Tetragonal ZrPt2Ga from first principles

ZrPt2Ga was built from ZrPt2In (Fm-3m) by rearranging the Zr and In atoms into a pattern of space group P42/mmc, then replacing In by Ga.

The geometry is from r2SCAN (our DFT code, 500 eV cutoff) under symmetry constraints. Values from the hybrid HSE06 (our DFT code), PBEsol (our DFT code) and the machine-learned potential SevenNet-0 follow a separate relaxation.

Computing times, on virtual CPUs of a shared AMD EPYC server
Method | k-points | One run
r2SCAN (our DFT code) | 5×5×5 | 72 s on 1 CPU
r2SCAN (VASP) | 5×5×5 | not given
PBEsol (our DFT code) | 5×5×5 | 37 s on 1 CPU
r2SCAN+SOC (our DFT code) | 5×5×5 | 56 s on 4 CPUs
MS1 (VASP) | 5×5×5 | not given
HSE06 (our DFT code) | 5×5×5 | 84 s on 8 CPUs
SevenNet-0 | n/a | under 1 s on 1 CPU
One run is the wall time to compute the 16-atom cell from scratch, at fixed geometry with those k-points, plus any analysis of its bands, orbitals and charges, which differs between methods.

The cell's proportions changed by 25% as it relaxed. A machine-learned potential finds that this structure, once disturbed, distorts and gains at least 29 meV per atom. HSE06 tends to make a metal's bands too wide and its moments too large, so a GGA is often nearer to measurement. The density of states is a broadened average over interpolated bands, and can be 20% or more from the value at the Fermi level itself.

Tetragonal, P42/mmc (No. 131), with a = 6.843 Å, c = 5.698 Å
Zr 2c (0, 1/2, 0), 2a (0, 0, 0)
Ga 2b (1/2, 1/2, 0), 2d (1/2, 0, 0)
Pt 8n (0.267, 0.267, 1/4)

At 0 K, SevenNet-0 finds it unstable, with imaginary vibration at the zone centre (down to 42i cm⁻¹).

Formation energy (eV/atom): r2SCAN gives −0.832, HSE06 gives −0.922, PBEsol gives −0.790, SevenNet-0 gives −0.828
Volume per atom (Å³): r2SCAN gives 16.68, HSE06 gives 16.59, PBEsol gives 16.39, SevenNet-0 gives 17.04
Bulk modulus (GPa): PBEsol gives 189, SevenNet-0 gives 181
Density of states within 0.4 eV of E_F (states/eV per atom): r2SCAN gives 0.51, HSE06 gives 0.41, PBEsol gives 0.56
Shear modulus (GPa): PBEsol gives 52, SevenNet-0 gives 29
Debye temperature from elasticity (K): PBEsol gives 255, SevenNet-0 gives 193
Highest phonon at Γ (cm⁻¹): PBEsol gives 258, SevenNet-0 gives 216

It has no band gap in r2SCAN, and the states at the Fermi level are mainly Zr d and Pt d. It has none in HSE06 either.